Relaxed structures: In6AlPAs6

One point defect at a time was put into In6AlPAs6: In vacancy (site 5 of 6); P interstitial. The perfect cell has 28 atoms. Its lattice was held, and the atoms relaxed.

In6AlPAs6 (P1), relaxed in r2SCAN (VASP):
28
Lattice="-7.0513 2.1242 -0.0043 0 8.4967 0 1.2743 -4.2484 -12.6932" pbc="T T T"
P 1.209 0 -12.51
P 1.209 4.248 -12.51
Al 0.669 -2.124 -11.397
Al 0.669 2.124 -11.397
As -1.761 -2.124 -10.949
As -1.761 2.124 -10.949
In -2.496 0 -9.578
In -2.496 4.248 -9.578
As -5.13 0 -9.277
As -5.13 4.248 -9.277
In -5.756 2.124 -7.842
In -5.756 6.373 -7.842
As -1.269 -0.002 -7.251
As -1.269 4.247 -7.251
In -1.916 2.123 -5.847
In -1.916 6.371 -5.847
As -4.519 2.124 -5.511
As -4.519 6.373 -5.511
In -5.158 4.249 -4.1
In -5.158 8.497 -4.1
As -0.671 2.124 -3.521
As -0.671 6.373 -3.521
In -1.288 0 -2.092
In -1.288 4.249 -2.092
As -3.912 4.249 -1.783
As -3.912 8.498 -1.783
In -4.597 2.126 -0.397
In -4.597 6.374 -0.397

In6AlPAs6 (P1), relaxed in PBEsol (VASP):
28
Lattice="-7.0337 2.1193 -0.0059 0 8.4774 0 1.2683 -4.2387 -12.6556" pbc="T T T"
P 1.204 0 -12.476
P 1.204 4.238 -12.476
Al 0.666 -2.119 -11.37
Al 0.666 2.119 -11.37
As -1.765 -2.12 -10.919
As -1.765 2.119 -10.919
In -2.493 -0.001 -9.549
In -2.493 4.238 -9.549
As -5.116 -0.001 -9.248
As -5.116 4.238 -9.248
In -5.743 2.119 -7.82
In -5.743 6.357 -7.82
As -1.266 -0.002 -7.229
As -1.266 4.237 -7.229
In -1.913 2.118 -5.828
In -1.913 6.357 -5.828
As -4.509 2.12 -5.496
As -4.509 6.358 -5.496
In -5.146 4.239 -4.088
In -5.146 8.478 -4.088
As -0.67 2.12 -3.51
As -0.67 6.359 -3.51
In -1.283 0.001 -2.082
In -1.283 4.24 -2.082
As -3.9 4.24 -1.779
As -3.9 8.479 -1.779
In -4.59 2.121 -0.397
In -4.59 6.36 -0.397

A neutral In vacancy (site 5 of 6) in In6AlPAs6 (P1), 28-atom cell, relaxed in r2SCAN (VASP):
27
Lattice="-7.0513 2.1242 -0.0043 0 8.4967 0 1.2743 -4.2484 -12.6932" pbc="T T T"
P 1.213 0.007 -12.472
P 1.2 4.244 -12.501
Al 0.665 -2.135 -11.34
Al 0.693 2.136 -11.305
As -1.785 -2.139 -10.934
As -1.773 2.144 -10.891
In -2.58 -0.013 -9.543
In -2.51 4.266 -9.431
As -5.198 -0.067 -9.168
As -5.169 4.368 -9.109
In -5.774 2.137 -7.812
As -0.937 4.277 -7.286
As -1.297 -0.012 -7.227
In -1.888 2.214 -5.91
In -2.001 6.278 -5.901
As -4.669 6.324 -5.846
As -4.496 2.13 -5.492
In -5.135 4.336 -4.163
In -5.118 8.374 -4.22
As -0.664 6.364 -3.579
As -0.657 2.131 -3.541
In -1.276 -0.014 -2.112
In -1.265 4.258 -2.086
As -3.904 4.265 -1.797
As -3.919 8.476 -1.83
In -4.603 2.115 -0.409
In -4.588 6.378 -0.361

A neutral In vacancy (site 5 of 6) in In6AlPAs6 (P1), 28-atom cell, relaxed in PBEsol (VASP):
27
Lattice="-7.0337 2.1193 -0.0059 0 8.4774 0 1.2683 -4.2387 -12.6556" pbc="T T T"
P 1.188 4.23 -12.464
P 1.207 0.015 -12.391
Al 0.672 -2.14 -11.27
Al 0.689 2.149 -11.213
As -1.795 -2.135 -10.897
As -1.8 2.148 -10.825
In -2.616 -0.022 -9.494
In -2.527 4.27 -9.364
As -5.225 -0.219 -9.058
As -5.186 4.52 -8.977
In -5.715 2.13 -7.884
As -0.827 4.267 -7.277
As -1.258 -0.014 -7.215
In -1.866 2.221 -5.905
In -2.012 6.247 -5.92
As -4.71 6.295 -5.948
As -4.478 2.127 -5.52
In -5.107 8.34 -4.26
In -5.109 4.335 -4.181
As -0.667 6.338 -3.592
As -0.641 2.136 -3.527
In -1.272 -0.018 -2.114
In -1.256 4.255 -2.052
As -3.917 8.448 -1.854
As -3.897 4.26 -1.797
In -4.6 2.1 -0.416
In -4.583 6.371 -0.348

A neutral P interstitial in In6AlPAs6 (P1), 28-atom cell, spin-polarized, relaxed in r2SCAN (VASP):
29
Lattice="-7.0513 2.1242 -0.0043 0 8.4967 0 1.2743 -4.2484 -12.6932" pbc="T T T"
P 1.222 0.002 -12.545
P 0.6 4.534 -11.482
Al 0.69 2.059 -11.422
Al 0.501 -1.712 -11.15
As -1.763 2.091 -10.956
As -1.932 -1.968 -10.837
In -2.49 4.239 -9.647
In -2.691 0.136 -9.503
As -5.108 4.232 -9.287
As -5.259 0.172 -9.083
In -5.754 6.372 -7.904
In -5.798 2.277 -7.679
As -1.257 4.191 -7.346
As -1.33 0.042 -7.245
In -1.891 6.313 -5.993
In -1.933 2.157 -5.848
As -4.471 6.354 -5.586
As -4.507 2.161 -5.418
In -5.138 4.306 -4.102
In -5.051 8.448 -4.128
As -0.582 6.189 -3.733
As -0.647 2.13 -3.55
In -1.19 -0.16 -2.424
In -1.272 4.239 -2.112
As -3.876 4.292 -1.815
As -3.74 8.381 -1.841
In -4.294 2.079 -0.524
In -4.576 6.353 -0.366
P -6.766 9.927 -0.407

A neutral P interstitial in In6AlPAs6 (P1), 28-atom cell, spin-polarized, relaxed in PBEsol (VASP):
29
Lattice="-7.0337 2.1193 -0.0059 0 8.4774 0 1.2683 -4.2387 -12.6556" pbc="T T T"
P 1.237 -0.02 -12.559
Al 0.707 1.992 -11.4
P 0.605 4.509 -11.32
Al 0.488 -1.696 -11.146
As -1.74 2.092 -10.933
As -1.94 -1.961 -10.809
In -2.462 4.23 -9.617
In -2.69 0.147 -9.482
As -5.075 4.196 -9.268
As -5.254 0.169 -9.07
In -5.732 6.341 -7.909
In -5.782 2.265 -7.649
As -1.241 4.187 -7.318
As -1.328 0.042 -7.235
In -1.885 6.309 -5.971
In -1.93 2.15 -5.839
As -4.462 6.344 -5.586
As -4.495 2.156 -5.397
In -5.129 4.307 -4.102
In -5.044 8.426 -4.121
As -0.586 6.204 -3.708
As -0.648 2.129 -3.55
In -1.203 -0.132 -2.39
In -1.278 4.234 -2.132
As -3.871 4.277 -1.819
As -3.755 8.372 -1.832
In -4.314 2.08 -0.517
In -4.547 6.334 -0.374
P -6.791 9.924 -0.359
